Relaxed structures: TiPdGe

The crystal structure of TiPdGe was changed from Pnma to P-6m2 or F-43m. The composition was held, and the atoms and the lattice relaxed within each structure's symmetry.

TiPdGe (F-43m), relaxed in r2SCAN (VASP):
{"group": "F-43m", "cell": {"a": 5.921}, "sites": [["Ge", "4b", 0, 0, 0.5], ["Pd", "4c", 0.25, 0.25, 0.25], ["Ti", "4a", 0, 0, 0]]}
